Relaxed structures: BN

Hydrostatic pressure was applied to BN. The atoms and the lattice relaxed at each pressure.

BN (Fmm2), at 0.5 GPa, relaxed in r2SCAN+rVV10 (VASP):
{"group": "Fmm2", "cell": {"a": 2.503, "b": 6.457, "c": 4.327}, "sites": [["B", "4a", 0, 0, 0.0001], ["N", "4a", 0, 0, 0.6665]]}

BN (Fmm2), at 0.5 GPa, relaxed in rev-vdW-DF2 (VASP):
{"group": "Fmm2", "cell": {"a": 2.511, "b": 6.473, "c": 4.342}, "sites": [["B", "4a", 0, 0, 0.0001], ["N", "4a", 0, 0, 0.6665]]}

BN (Fmm2), at 1 GPa, relaxed in r2SCAN+rVV10 (VASP):
{"group": "Fmm2", "cell": {"a": 2.502, "b": 6.391, "c": 4.325}, "sites": [["B", "4a", 0, 0, 0.0001], ["N", "4a", 0, 0, 0.6665]]}

BN (Fmm2), at 1.5 GPa, relaxed in r2SCAN+rVV10 (VASP):
{"group": "Fmm2", "cell": {"a": 2.501, "b": 6.333, "c": 4.323}, "sites": [["B", "4a", 0, 0, 0.0001], ["N", "4a", 0, 0, 0.6665]]}

BN (Fmm2), at 1.5 GPa, relaxed in rev-vdW-DF2 (VASP):
{"group": "Fmm2", "cell": {"a": 2.51, "b": 6.335, "c": 4.337}, "sites": [["B", "4a", 0, 0, 0.0001], ["N", "4a", 0, 0, 0.6665]]}

BN (Fmm2), at 2 GPa, relaxed in r2SCAN+rVV10 (VASP):
{"group": "Fmm2", "cell": {"a": 2.5, "b": 6.28, "c": 4.32}, "sites": [["B", "4a", 0, 0, 0.0001], ["N", "4a", 0, 0, 0.6665]]}
